Relaxed structures: Cu2ZnGeTe4

In Cu2ZnGeTe4, one Zn atom in 4 was replaced by Mg, Ti or Cr. All runs used one cell of 32 atoms, in which the atoms and the lattice relaxed.

Mg substituting for Zn in Cu2ZnGeTe4 (I-42m), 1 in 4, relaxed in r2SCAN (VASP):
{"group": "I-4m2", "cell": {"a": 8.578, "c": 23.93}, "sites": [["Cu", "16j", 0.2467, 0.2485, 0.6258], ["Ge", "4e", 0, 0, 0.2487], ["Ge", "4f", 0, 0.5, 0.0007], ["Mg", "2a", 0, 0, 0], ["Te", "8i", 0, 0.2458, 0.3151], ["Te", "8i", 0, 0.249, 0.8167], ["Te", "8i", 0, 0.252, 0.5659], ["Te", "8i", 0, 0.2602, 0.0691], ["Zn", "2b", 0, 0, 0.5], ["Zn", "2c", 0, 0.5, 0.25], ["Zn", "2d", 0, 0.5, 0.75]]}

Mg substituting for Zn in Cu2ZnGeTe4 (I-42m), 1 in 4, relaxed in PBEsol (GPAW):
{"group": "I-4m2", "cell": {"a": 8.528, "c": 23.662}, "sites": [["Cu", "16j", 0.2464, 0.2484, 0.626], ["Ge", "4e", 0, 0, 0.2484], ["Ge", "4f", 0, 0.5, 0.0006], ["Mg", "2a", 0, 0, 0], ["Te", "8i", 0, 0.247, 0.3155], ["Te", "8i", 0, 0.2495, 0.5665], ["Te", "8i", 0, 0.2509, 0.8173], ["Te", "8i", 0, 0.2596, 0.0702], ["Zn", "2b", 0, 0, 0.5], ["Zn", "2c", 0, 0.5, 0.25], ["Zn", "2d", 0, 0.5, 0.75]]}

Ti substituting for Zn in Cu2ZnGeTe4 (I-42m), 1 in 4, spin-polarized, relaxed in r2SCAN (VASP):
{"group": "I-4m2", "cell": {"a": 8.571, "c": 23.984}, "sites": [["Cu", "16j", 0.2469, 0.2516, 0.6262], ["Ge", "4e", 0, 0, 0.2512], ["Ge", "4f", 0, 0.5, 0.0003], ["Te", "8i", 0, 0.246, 0.0676], ["Te", "8i", 0, 0.2489, 0.815], ["Te", "8i", 0, 0.2502, 0.5666], ["Te", "8i", 0, 0.2514, 0.3168], ["Ti", "2a", 0, 0, 0], ["Zn", "2b", 0, 0, 0.5], ["Zn", "2c", 0, 0.5, 0.25], ["Zn", "2d", 0, 0.5, 0.75]]}

Ti substituting for Zn in Cu2ZnGeTe4 (I-42m), 1 in 4, spin-polarized, relaxed in PBEsol (GPAW):
{"group": "I-4m2", "cell": {"a": 8.51, "c": 23.699}, "sites": [["Cu", "16j", 0.247, 0.2515, 0.6262], ["Ge", "4e", 0, 0, 0.2513], ["Ge", "4f", 0, 0.5, 0.0009], ["Te", "8i", 0, 0.2426, 0.0682], ["Te", "8i", 0, 0.2495, 0.567], ["Te", "8i", 0, 0.2502, 0.8154], ["Te", "8i", 0, 0.2531, 0.3174], ["Ti", "2a", 0, 0, 0], ["Zn", "2b", 0, 0, 0.5], ["Zn", "2c", 0, 0.5, 0.25], ["Zn", "2d", 0, 0.5, 0.75]]}

Cr substituting for Zn in Cu2ZnGeTe4 (I-42m), 1 in 4, spin-polarized, relaxed in r2SCAN (VASP):
{"group": "I-4m2", "cell": {"a": 8.55, "c": 23.908}, "sites": [["Cr", "2a", 0, 0, 0], ["Cu", "16j", 0.2491, 0.2493, 0.6251], ["Ge", "4e", 0, 0, 0.2495], ["Ge", "4f", 0, 0.5, 0.001], ["Te", "8i", 0, 0.2478, 0.316], ["Te", "8i", 0, 0.2489, 0.8165], ["Te", "8i", 0, 0.2521, 0.5658], ["Te", "8i", 0, 0.2536, 0.067], ["Zn", "2b", 0, 0, 0.5], ["Zn", "2c", 0, 0.5, 0.25], ["Zn", "2d", 0, 0.5, 0.75]]}

Cr substituting for Zn in Cu2ZnGeTe4 (I-42m), 1 in 4, spin-polarized, relaxed in PBEsol (GPAW):
{"group": "I-4m2", "cell": {"a": 8.489, "c": 23.63}, "sites": [["Cr", "2a", 0, 0, 0], ["Cu", "16j", 0.2499, 0.25, 0.625], ["Ge", "4e", 0, 0, 0.2502], ["Ge", "4f", 0, 0.5, 0.0005], ["Te", "8i", 0, 0.2483, 0.0665], ["Te", "8i", 0, 0.25, 0.5666], ["Te", "8i", 0, 0.2503, 0.8168], ["Te", "8i", 0, 0.2508, 0.317], ["Zn", "2b", 0, 0, 0.5], ["Zn", "2c", 0, 0.5, 0.25], ["Zn", "2d", 0, 0.5, 0.75]]}
